Relaxed structures: LaAuAsH

In LaAuAsH, a fraction x of the As atoms was replaced by Sb. Every composition used one cell of 12 atoms with 3 of these sites, and the atoms and the lattice relaxed.

LaAuAsH (P3m1), relaxed in HSE06:
{"group": "P3m1", "cell": {"a": 4.358, "c": 4.549}, "sites": [["As", "1c", "2/3", "1/3", 0.3943], ["Au", "1b", "1/3", "2/3", 0.5435], ["H", "1b", "1/3", "2/3", 0.9334], ["La", "1a", 0, 0, 0.002]]}

La3Au3SbAs2H3 (R3), relaxed in PBEsol:
{"group": "R3", "cell": {"a": 7.621, "c": 13.436}, "sites": [["As", "3a", 0, 0, 0.1325], ["As", "3a", 0, 0, 0.4595], ["Au", "9b", 0.02, 0.6837, 0.1816], ["H", "9b", 0.009, 0.6693, 0.3138], ["La", "9b", 0.0041, 0.345, 0.6626], ["Sb", "3a", 0, 0, 0.8073]]}

La3Au3SbAs2H3 (R3), relaxed in r2SCAN:
{"group": "R3", "cell": {"a": 7.676, "c": 13.821}, "sites": [["As", "3a", 0, 0, 0.4656], ["As", "3a", 0, 0, 0.7921], ["Au", "9b", 0.0223, 0.6855, 0.5165], ["H", "9b", 0.0101, 0.6697, 0.6442], ["La", "9b", 0.0046, 0.3461, 0.9972], ["Sb", "3a", 0, 0, 0.1418]]}

LaAuSbH (P3m1), relaxed in HSE06:
{"group": "P3m1", "cell": {"a": 4.553, "c": 4.645}, "sites": [["Au", "1b", "1/3", "2/3", 0.5623], ["H", "1b", "1/3", "2/3", 0.941], ["La", "1a", 0, 0, 0.9688], ["Sb", "1c", "2/3", "1/3", 0.4009]]}

LaAuSbH (P3m1), relaxed in PBEsol:
{"group": "P3m1", "cell": {"a": 4.534, "c": 4.523}, "sites": [["Au", "1b", "1/3", "2/3", 0.4414], ["H", "1b", "1/3", "2/3", 0.0522], ["La", "1a", 0, 0, 0.0333], ["Sb", "1c", "2/3", "1/3", 0.6]]}

LaAuSbH (P3m1), relaxed in r2SCAN:
{"group": "P3m1", "cell": {"a": 4.562, "c": 4.675}, "sites": [["Au", "1b", "1/3", "2/3", 0.4348], ["H", "1b", "1/3", "2/3", 0.0608], ["La", "1a", 0, 0, 0.0317], ["Sb", "1c", "2/3", "1/3", 0.5996]]}
